Relaxed structures: NbP

In NbP, every P atom was replaced by N or As. Each began in the structure of NbP, and the atoms and the lattice relaxed within its symmetry.

NbP (I41md), relaxed in WC (GPAW):
{"group": "I4_1md", "cell": {"a": 3.323, "c": 11.315}, "sites": [["Nb", "4a", 0, 0, 0.4999], ["P", "4a", 0, 0, 0.9175]]}
